Relaxed structures: AgAlSiS4

In AgAlSiS4, one Al atom in 5 was replaced by Ni, Zn or Ga. All runs used one cell of 35 atoms, in which the atoms and the lattice relaxed.

Ni substituting for Al in AgAlSiS4 (I-4), 1 in 5, spin-polarized, relaxed in r2SCAN (VASP):
{"group": "I-4", "cell": {"a": 12.753, "c": 9.427}, "sites": [["Ag", "2a", 0, 0, 0], ["Ag", "8g", 0.1001, 0.7031, 0.4959], ["Al", "8g", 0.1001, 0.7, 0.0002], ["Ni", "2b", 0, 0, 0.5], ["S", "8g", 0.0335, 0.3593, 0.1365], ["S", "8g", 0.0413, 0.833, 0.8636], ["S", "8g", 0.0602, 0.8698, 0.3665], ["S", "8g", 0.066, 0.3404, 0.6351], ["S", "8g", 0.2332, 0.7599, 0.1368], ["Si", "2c", 0, 0.5, 0.25], ["Si", "8g", 0.0992, 0.1997, 0.7493]]}

Ni substituting for Al in AgAlSiS4 (I-4), 1 in 5, spin-polarized, relaxed in PBEsol (VASP):
{"group": "I-4", "cell": {"a": 12.486, "c": 9.497}, "sites": [["Ag", "2a", 0, 0, 0], ["Ag", "8g", 0.1003, 0.2973, 0.4955], ["Al", "8g", 0.1003, 0.2998, 0.0002], ["Ni", "2b", 0, 0, 0.5], ["S", "8g", 0.0368, 0.6444, 0.139], ["S", "8g", 0.0452, 0.1633, 0.8614], ["S", "8g", 0.057, 0.132, 0.3671], ["S", "8g", 0.0623, 0.6563, 0.6366], ["S", "8g", 0.2367, 0.2429, 0.139], ["Si", "2c", 0, 0.5, 0.25], ["Si", "8g", 0.0987, 0.8007, 0.7487]]}

Zn substituting for Al in AgAlSiS4 (I-4), 1 in 5, spin-polarized, relaxed in r2SCAN (VASP):
{"group": "I-4", "cell": {"a": 12.847, "c": 9.355}, "sites": [["Ag", "2a", 0, 0, 0], ["Ag", "8g", 0.0976, 0.2973, 0.4932], ["Al", "8g", 0.1013, 0.3003, 0.9998], ["S", "8g", 0.032, 0.6395, 0.135], ["S", "8g", 0.0391, 0.168, 0.8657], ["S", "8g", 0.0596, 0.1348, 0.3562], ["S", "8g", 0.0669, 0.6609, 0.636], ["S", "8g", 0.2362, 0.2403, 0.1316], ["Si", "2c", 0, 0.5, 0.25], ["Si", "8g", 0.1019, 0.8006, 0.7514], ["Zn", "2b", 0, 0, 0.5]]}

Zn substituting for Al in AgAlSiS4 (I-4), 1 in 5, spin-polarized, relaxed in PBEsol (VASP) (doubtful):
{"group": "I-4", "cell": {"a": 12.616, "c": 9.394}, "sites": [["Ag", "2a", 0, 0, 0], ["Ag", "8g", 0.0977, 0.298, 0.494], ["Al", "8g", 0.1014, 0.3003, 0], ["S", "8g", 0.0354, 0.6426, 0.137], ["S", "8g", 0.042, 0.1646, 0.8638], ["S", "8g", 0.0563, 0.1376, 0.3558], ["S", "8g", 0.0635, 0.658, 0.6379], ["S", "8g", 0.2394, 0.2431, 0.134], ["Si", "2c", 0, 0.5, 0.25], ["Si", "8g", 0.102, 0.801, 0.7506], ["Zn", "2b", 0, 0, 0.5]]}

Ga substituting for Al in AgAlSiS4 (I-4), 1 in 5, relaxed in r2SCAN (VASP):
{"group": "I-4", "cell": {"a": 12.793, "c": 9.43}, "sites": [["Ag", "2a", 0, 0, 0], ["Ag", "8g", 0.1005, 0.7005, 0.4995], ["Al", "8g", 0.1001, 0.6999, 0.9998], ["Ga", "2b", 0, 0, 0.5], ["S", "8g", 0.0328, 0.36, 0.1358], ["S", "8g", 0.0402, 0.8328, 0.8639], ["S", "8g", 0.0588, 0.8655, 0.3609], ["S", "8g", 0.0669, 0.3397, 0.6358], ["S", "8g", 0.2329, 0.7596, 0.1361], ["Si", "2c", 0, 0.5, 0.25], ["Si", "8g", 0.1001, 0.1999, 0.7503]]}

Ga substituting for Al in AgAlSiS4 (I-4), 1 in 5, relaxed in PBEsol (VASP):
{"group": "I-4", "cell": {"a": 12.533, "c": 9.507}, "sites": [["Ag", "2a", 0, 0, 0], ["Ag", "8g", 0.1006, 0.7005, 0.4994], ["Al", "8g", 0.1001, 0.6999, 0.9998], ["Ga", "2b", 0, 0, 0.5], ["S", "8g", 0.0363, 0.3566, 0.1378], ["S", "8g", 0.0435, 0.8364, 0.862], ["S", "8g", 0.0557, 0.8623, 0.3596], ["S", "8g", 0.0633, 0.343, 0.6375], ["S", "8g", 0.2363, 0.7565, 0.1382], ["Si", "2c", 0, 0.5, 0.25], ["Si", "8g", 0.0999, 0.1999, 0.7501]]}
